Relaxed structures: Rh8Al

One point defect at a time was put into Rh8Al: Rh vacancy (next to 1 Al and 11 Rh); B interstitial. The perfect cell has 27 atoms. Its lattice was held, and the atoms relaxed.

Rh8Al (I4/mmm), relaxed in PBEsol:
{"group": "I4/mmm", "cell": {"a": 8.017, "c": 3.792}, "sites": [["Al", "2a", 0, 0, 0], ["Rh", "8h", 0.1678, 0.1678, 0.5], ["Rh", "8i", 0, 0.3321, 0]]}

A neutral Rh vacancy (next to 1 Al and 11 Rh) in Rh8Al (I4/mmm), 27-atom cell, relaxed in r2SCAN:
{"group": "Imm2", "cell": {"a": 8.056, "b": 11.426, "c": 8.056}, "sites": [["Al", "2a", 0, 0, 0.9966], ["Al", "4d", 0, 0.3352, 0.0006], ["Rh", "2a", 0, 0, 0.6571], ["Rh", "4c", 0.1681, 0.5, 0.1666], ["Rh", "4c", 0.1694, 0.5, 0.5016], ["Rh", "4c", 0.1728, 0.5, 0.8328], ["Rh", "4d", 0, 0.3322, 0.3316], ["Rh", "4d", 0, 0.3353, 0.6702], ["Rh", "8e", 0.1645, 0.1661, 0.1673], ["Rh", "8e", 0.1657, 0.1682, 0.8334], ["Rh", "8e", 0.1663, 0.1665, 0.501]]}

A neutral Rh vacancy (next to 1 Al and 11 Rh) in Rh8Al (I4/mmm), 27-atom cell, relaxed in PBEsol:
{"group": "Imm2", "cell": {"a": 8.017, "b": 11.376, "c": 8.017}, "sites": [["Al", "2a", 0, 0, 0.9998], ["Al", "4d", 0, 0.3351, 0.0005], ["Rh", "2a", 0, 0, 0.6589], ["Rh", "4c", 0.1686, 0.5, 0.5014], ["Rh", "4c", 0.1688, 0.5, 0.1675], ["Rh", "4c", 0.1731, 0.5, 0.8323], ["Rh", "4d", 0, 0.3321, 0.3325], ["Rh", "4d", 0, 0.3349, 0.6692], ["Rh", "8e", 0.1655, 0.1665, 0.1676], ["Rh", "8e", 0.1658, 0.1659, 0.5003], ["Rh", "8e", 0.1665, 0.1679, 0.8328]]}

A neutral B interstitial in Rh8Al (I4/mmm), 27-atom cell, relaxed in r2SCAN:
{"group": "Fmm2", "cell": {"a": 11.392, "b": 11.426, "c": 11.392}, "sites": [["Al", "4a", 0, 0, 0.3145], ["Al", "8c", 0, 0.1678, 0.8278], ["B", "4a", 0, 0, 0.5079], ["Rh", "4a", 0, 0, 0.6812], ["Rh", "4a", 0, 0, 0.9917], ["Rh", "8c", 0, 0.1681, 0.1596], ["Rh", "8c", 0, 0.1769, 0.4904], ["Rh", "8d", 0.1651, 0, 0.1604], ["Rh", "8d", 0.1713, 0, 0.8267], ["Rh", "8d", 0.1738, 0, 0.4935], ["Rh", "16e", 0.1661, 0.1673, 0.3249], ["Rh", "16e", 0.1671, 0.1672, 0.6627], ["Rh", "16e", 0.1673, 0.1674, 0.9927]]}

A neutral B interstitial in Rh8Al (I4/mmm), 27-atom cell, relaxed in PBEsol:
{"group": "Fmm2", "cell": {"a": 11.338, "b": 11.376, "c": 11.338}, "sites": [["Al", "4a", 0, 0, 0.3144], ["Al", "8c", 0, 0.1679, 0.8277], ["B", "4a", 0, 0, 0.5072], ["Rh", "4a", 0, 0, 0.6807], ["Rh", "4a", 0, 0, 0.993], ["Rh", "8c", 0, 0.1676, 0.1591], ["Rh", "8c", 0, 0.1769, 0.4907], ["Rh", "8d", 0.1657, 0, 0.1605], ["Rh", "8d", 0.1714, 0, 0.8266], ["Rh", "8d", 0.1743, 0, 0.4936], ["Rh", "16e", 0.1671, 0.1673, 0.6621], ["Rh", "16e", 0.1671, 0.1674, 0.3251], ["Rh", "16e", 0.1674, 0.1672, 0.9931]]}
